Crystal record: LaZr3 (Pmm2)

LaZr3 was modelled from YZr3 (Pmm2) by replacing Y by La.

Method
r2SCAN: meta-GGA DFT (our DFT code), gave the structure
PBEsol: plane-wave DFT (our DFT code), relaxed for itself

Computing times, on virtual CPUs of a shared AMD EPYC server
Method | k-points | One run
r2SCAN (our DFT code) | 12×8×7 | 75 s on 1 CPU
PBEsol (our DFT code) | 12×8×7 | 58 s on 1 CPU
r2SCAN+D3(BJ) (our DFT code) | 12×8×7 | 46 s on 1 CPU
rMS-RPBEl (VASP) | 12×8×7 | not given
HSE06 (our DFT code) | 10×7×6 | 89 s on 4 CPUs
sX-LDA (VASP) | 10×6×6 | not given
One run is the wall time to compute the 4-atom cell from scratch, at fixed geometry with those k-points, plus any analysis of its bands, orbitals and charges, which differs between methods. sX-LDA (VASP) takes its exact exchange from every second k-point along each axis.

The plasma energy is the unscreened one, from the bands' slopes on the Fermi surface, which was sampled on a fine grid of its own, and not on the k-mesh. It is not the plasmon's energy, which is shifted by transitions between bands. Among metals that have been measured, Drude fits to optical data mostly come within 10% of such values for simple and noble metals. They are up to about 40% lower for transition metals and their compounds, and lower still for strongly correlated ones. The mean over directions is a root mean square. The product ρλ of resistivity and mean free path follows from the Fermi surface alone, which was sampled on a fine grid of its own, and not on the k-mesh. It assumes one mean free path λ for all electrons, and gives neither ρ nor λ by itself. The smaller it is, the less resistivity a thin film's or wire's surfaces add. As a guide to real films it is rough: among metals that have been measured, fits to resistivity against thickness match it for some, and are larger for most, at times tenfold. The mean over directions is a harmonic one.

Properties
Property | Method and value
Formation energy (eV/atom) | r2SCAN gives 0.163, PBEsol gives 0.144
Volume per atom (Å³) | r2SCAN gives 26.12, PBEsol gives 24.56
Drude plasma energy (mean over directions), in eV | r2SCAN gives 3.47, PBEsol gives 3.93
Resistivity times mean free path, ρλ (mean over directions), in 10⁻¹⁶ Ω m² | r2SCAN gives 14.3, PBEsol gives 11.8

It has no band gap in r2SCAN, and the states at the Fermi level are mainly Zr d. It has none in HSE06 or sX-LDA either.

Stability
At 0 K, r2SCAN finds an imaginary vibration in a supercell of 192 atoms, which may only come from too few k-points, though PBEsol finds no imaginary vibration in a supercell of 64 atoms. In r2SCAN it is unstable against its elements.

Structure
data_LaZr3
_symmetry_space_group_name_H-M 'Pmm2'
_symmetry_Int_Tables_number 25
_cell_length_a 3.258
_cell_length_b 5.351
_cell_length_c 5.992
_cell_angle_alpha 90
_cell_angle_beta 90
_cell_angle_gamma 90
loop_
_atom_site_label
_atom_site_fract_x
_atom_site_fract_y
_atom_site_fract_z
La1 0 0 0.017
Zr1 0 0.5 0.3352
Zr2 0.5 0 0.5147
Zr3 0.5 0.5 0.7814